Monoclinic NdGdBiSb3 from first principles

The starting structure is that of NdPrSb4 (C2/m), with Nd replaced by Gd, Pr replaced by Nd, and the Sb on one of its sites replaced by Bi.

Method
VASP relaxed the atoms and the lattice in PBE+U, with PBE PAW potentials (Sb, Nd_3, Gd, Bi), a 520 eV cutoff, Gaussian smearing of 0.1 eV, U = 6 eV on Gd f and 4×4×2 k-points along the computed cell's own vectors. The spins are collinear and spin–orbit coupling is left out, so no moment has an orbital part. An atom's moment is the part within a sphere round it, so the atoms' moments needn't add up to the cell's. In a test, a search of spin orders like the one below ended with antiparallel spins for three in four known antiferromagnets, and with parallel ones for seven in eight ferromagnets.

Computing times, on virtual CPUs of a shared Intel Xeon server
Method | k-points | Work | Runs | Total CPU time
PBE+U (VASP) | 4×4×2 | 1 cell of 24 atoms, relaxed | 10 | 26 h
A total includes any relaxation, mostly from another method's geometry, and further runs for band edges, spin states, other properties or references, whose cells and meshes can differ.

The 4f electrons of Nd are frozen in the core, as in Nd³⁺, so no computed moment includes theirs. By Hund's rules the free ion has 3.27 μB, from spin and orbit together, and a crystal's field can lower that. The PBE+U formation energy is against the pure elements, each relaxed by the same method, and has no fitted corrections. In a test on known compounds, such values lay typically 0.05 eV per atom from measured enthalpies, and over 0.18 in one case of ten. It doesn't show whether the crystal is stable against other compounds.

Structure
The crystal is monoclinic (C2/m). Its 24-atom cell in extended XYZ format, in Å:
24
Lattice="-6.1828 0 0.0144 0 6.2925 0 0.0939 0 -18.2951" pbc="T T T"
Sb -2.326 1.571 -4.465
Sb -3.763 1.571 -13.815
Sb -3.763 4.722 -13.815
Sb -2.326 4.722 -4.465
Sb -5.229 0 -17.119
Sb -0.86 0 -1.162
Sb -5.417 4.717 -4.458
Sb -0.672 4.717 -13.822
Sb -0.672 1.576 -13.822
Sb -5.417 1.576 -4.458
Sb -2.137 3.146 -17.126
Sb -3.952 3.146 -1.154
Nd -5.226 0 -11.27
Nd -0.863 0 -7.011
Nd -2.134 3.146 -11.277
Nd -3.955 3.146 -7.004
Gd -3.981 0 -1.947
Gd -2.108 0 -16.333
Gd -0.889 3.146 -1.955
Gd -5.2 3.146 -16.326
Bi -3.955 0 -7.92
Bi -2.134 0 -10.361
Bi -0.864 3.146 -7.927
Bi -5.225 3.146 -10.353

Spin moments in μB, without the 4f electrons of Nd, in the same order of atoms:
PBE+U: 0.00 0.00 0.00 0.00 0.00 0.00 0.00 0.00 0.00 0.00 0.00 0.00 0.00 0.00 0.00 0.00 6.92 −6.92 −6.92 6.92 0.00 0.00 0.00 0.00

Results
Net spin moment of the 24-atom cell, without the 4f electrons of Nd: PBE+U gives 0.00 μB
Formation energy: PBE+U gives −0.725 eV/atom
Volume: PBE+U gives 29.66 Å³ per atom

In PBE+U the state given has antiparallel spins that cancel, and no gap or one of under 0.1 eV. Its spins started with sizes of 7 μB on Gd. The cell was doubled to hold this order. The crystal was first relaxed from a start with parallel spins, and two other patterns of signs were then tried at that geometry. The lower lay 5 meV per atom of Gd below the first state, so it was relaxed in its turn and is the one given. The first had parallel spins, with a net moment of 28.03 μB for this cell. So small a difference leaves the true order open. The relaxation kept the symmetry of the atoms and their starting spins. Any distortions of under 0.02 Å were then averaged out.